Relaxed structures: Ag3InGa3

Films of Ag3InGa3 with (0001) faces were cut to different thicknesses. Each has the bulk's composition, and bare surfaces. Indices refer to the conventional cell of the ordered crystal (P63/mmc). The in-plane lattice was held at the bulk's, and all atoms relaxed.

Ag3InGa3 (P63/mmc), relaxed in PBEsol (VASP):
{"group": "P6_3/mmc", "cell": {"a": 8.059, "c": 4.748}, "sites": [["Ag", "6h", 0.096, 0.548, 0.75], ["Ga", "6h", 0.1142, 0.2283, 0.75], ["In", "2c", "1/3", "2/3", 0.25]]}

The (0001) surface of Ag3InGa3 (P63/mmc), 4.7 Å film, relaxed in r2SCAN (VASP):
14
Lattice="8.139 0 0 -4.0695 7.0486 0 0 0 15.3741" pbc="T T F"
Ag 4.069 0.677 6.422
Ag 2.621 3.186 6.422
Ag 5.518 3.186 6.422
Ga 1.336 0.771 6.489
Ga 6.803 0.771 6.489
In 0 4.699 6.472
Ga 4.069 5.506 6.489
Ga 0 1.542 8.885
In 4.07 2.35 8.902
Ga -2.734 6.277 8.885
Ga 2.734 6.277 8.885
Ag -1.448 3.863 8.952
Ag 1.448 3.863 8.952
Ag 0 6.371 8.952

The (0001) surface of Ag3InGa3 (P63/mmc), 4.7 Å film, relaxed in PBEsol (VASP):
14
Lattice="8.0586 0 0 -4.0293 6.9789 0 0 0 15.3741" pbc="T T F"
Ag 4.029 0.665 6.433
Ag 2.591 3.157 6.433
Ag 5.468 3.157 6.433
Ga 1.34 0.773 6.484
Ga 6.719 0.773 6.484
In 0 4.653 6.495
Ga 4.029 5.432 6.484
Ga 0 1.547 8.89
In 4.029 2.326 8.879
Ag -1.438 3.822 8.941
Ag 1.438 3.822 8.941
Ga -2.69 6.205 8.89
Ga 2.69 6.205 8.89
Ag 0 6.314 8.941

The (0001) surface of Ag3InGa3 (P63/mmc), 7.1 Å film, relaxed in r2SCAN (VASP):
21
Lattice="8.139 0 0 -4.0695 7.0486 0 0 0 17.7482" pbc="T T F"
Ag 4.069 0.678 6.391
Ag 2.622 3.185 6.391
Ag 5.517 3.185 6.391
In 0 4.699 6.421
Ga 1.38 0.797 6.634
Ga 6.759 0.797 6.634
Ga 4.069 5.455 6.634
Ga 0 1.605 8.874
In 4.07 2.35 8.874
Ag -1.46 3.856 8.874
Ag 1.46 3.856 8.874
Ga -2.68 6.246 8.874
Ga 2.68 6.246 8.874
Ag 0 6.385 8.874
Ga 1.38 0.797 11.114
Ga 6.759 0.797 11.114
Ga 4.069 5.455 11.114
In 0 4.699 11.327
Ag 4.069 0.678 11.357
Ag 2.622 3.185 11.357
Ag 5.517 3.185 11.357

The (0001) surface of Ag3InGa3 (P63/mmc), 7.1 Å film, relaxed in PBEsol (VASP):
21
Lattice="8.0586 0 0 -4.0293 6.9789 0 0 0 17.7482" pbc="T T F"
Ag 4.029 0.67 6.413
Ag 2.595 3.154 6.413
Ag 5.464 3.154 6.413
In 0 4.653 6.451
Ga 1.382 0.798 6.644
Ga 6.677 0.798 6.644
Ga 4.029 5.383 6.644
Ga 0 1.603 8.874
In 4.029 2.326 8.874
Ag -1.452 3.814 8.874
Ag 1.452 3.814 8.874
Ga -2.641 6.178 8.874
Ga 2.641 6.178 8.874
Ag 0 6.329 8.874
Ga 1.382 0.798 11.104
Ga 6.677 0.798 11.104
Ga 4.029 5.383 11.104
Ag 4.029 0.67 11.336
Ag 2.595 3.154 11.336
Ag 5.464 3.154 11.336
In 0 4.653 11.297

The (0001) surface of Ag3InGa3 (P63/mmc), 9.5 Å film, relaxed in r2SCAN (VASP):
28
Lattice="8.139 0 0 -4.0695 7.0486 0 0 0 20.1222" pbc="T T F"
Ag 4.069 0.682 6.336
Ag 2.625 3.183 6.336
Ag 5.514 3.183 6.336
In 0 4.699 6.327
Ga 1.399 0.808 6.711
Ga 6.74 0.808 6.711
Ga 4.069 5.433 6.711
Ag -1.472 3.849 8.813
Ag 1.472 3.849 8.813
Ag 0 6.399 8.813
In 4.07 2.35 8.901
Ga 0 1.629 8.97
Ga -2.659 6.234 8.97
Ga 2.659 6.234 8.97
Ga 1.411 0.814 11.153
Ga 6.728 0.814 11.153
In 0 4.699 11.221
Ga 4.069 5.42 11.153
Ag 4.069 0.649 11.309
Ag 2.597 3.2 11.309
Ag 5.542 3.2 11.309
Ga 0 1.615 13.411
Ga -2.671 6.241 13.411
Ga 2.671 6.241 13.411
In 4.07 2.35 13.795
Ag -1.444 3.865 13.787
Ag 1.444 3.865 13.787
Ag 0 6.367 13.787

The (0001) surface of Ag3InGa3 (P63/mmc), 9.5 Å film, relaxed in PBEsol (VASP):
28
Lattice="8.0586 0 0 -4.0293 6.9789 0 0 0 20.1222" pbc="T T F"
Ag 4.029 0.676 6.344
Ag 2.6 3.151 6.344
Ag 5.458 3.151 6.344
In 0 4.653 6.388
Ga 1.41 0.814 6.739
Ga 6.649 0.814 6.739
Ga 4.029 5.351 6.739
Ag -1.471 3.803 8.814
Ag 1.471 3.803 8.814
Ag 0 6.351 8.814
In 4.029 2.326 8.914
Ga 0 1.628 8.982
Ga -2.619 6.165 8.982
Ga 2.619 6.165 8.982
Ga 1.41 0.814 11.14
Ga 6.648 0.814 11.14
Ga 4.029 5.35 11.14
In 0 4.653 11.208
Ag 4.029 0.627 11.308
Ag 2.558 3.176 11.308
Ag 5.501 3.176 11.308
Ga 0 1.628 13.383
Ga -2.62 6.165 13.383
Ga 2.62 6.165 13.383
In 4.029 2.326 13.735
Ag -1.429 3.828 13.778
Ag 1.429 3.828 13.778
Ag 0 6.303 13.778

The (0001) surface of Ag3InGa3 (P63/mmc), 11.9 Å film, relaxed in r2SCAN (VASP):
35
Lattice="8.139 0 0 -4.0695 7.0486 0 0 0 22.4963" pbc="T T F"
Ag 4.069 0.678 6.346
Ag 2.622 3.185 6.346
Ag 5.517 3.185 6.346
In 0 4.699 6.276
Ga 1.416 0.818 6.798
Ga 6.723 0.818 6.798
Ga 4.069 5.413 6.798
Ag -1.447 3.863 8.794
Ag 1.447 3.863 8.794
Ag 0 6.37 8.794
In 4.07 2.35 8.854
Ga 0 1.629 9.029
Ga -2.659 6.234 9.029
Ga 2.659 6.234 9.029
Ag 4.069 0.649 11.248
Ga 1.417 0.818 11.248
Ga 6.722 0.818 11.248
Ag 2.597 3.2 11.248
Ag 5.542 3.2 11.248
In 0 4.699 11.248
Ga 4.07 5.413 11.248
Ga 0 1.629 13.467
Ga -2.659 6.234 13.467
Ga 2.659 6.234 13.467
In 4.07 2.35 13.643
Ag -1.447 3.863 13.702
Ag 1.447 3.863 13.702
Ag 0 6.37 13.702
Ga 1.416 0.818 15.699
Ga 6.723 0.818 15.699
Ga 4.069 5.413 15.699
Ag 4.069 0.678 16.151
Ag 2.622 3.185 16.151
Ag 5.517 3.185 16.151
In 0 4.699 16.221

The (0001) surface of Ag3InGa3 (P63/mmc), 11.9 Å film, relaxed in PBEsol (VASP):
35
Lattice="8.0586 0 0 -4.0293 6.9789 0 0 0 22.4963" pbc="T T F"
In 0 4.653 6.313
Ag 4.029 0.672 6.351
Ag 2.596 3.154 6.351
Ag 5.462 3.154 6.351
Ga 1.423 0.821 6.833
Ga 6.636 0.821 6.833
Ga 4.029 5.336 6.833
Ag -1.441 3.82 8.79
Ag 1.441 3.82 8.79
Ag 0 6.317 8.79
In 4.029 2.326 8.873
Ga 0 1.63 9.063
Ga -2.618 6.164 9.063
Ga 2.618 6.164 9.063
Ag 4.029 0.63 11.248
Ga 1.416 0.818 11.248
Ga 6.642 0.818 11.248
Ag 2.56 3.174 11.248
Ag 5.498 3.174 11.248
In 0 4.653 11.248
Ga 4.029 5.344 11.248
Ga 0 1.63 13.434
Ga -2.618 6.164 13.434
Ga 2.618 6.164 13.434
In 4.029 2.326 13.623
Ag -1.441 3.82 13.706
Ag 1.441 3.82 13.706
Ag 0 6.317 13.706
Ga 1.423 0.821 15.664
Ga 6.636 0.821 15.664
Ga 4.029 5.336 15.664
Ag 4.029 0.672 16.146
Ag 2.596 3.154 16.146
Ag 5.462 3.154 16.146
In 0 4.653 16.183
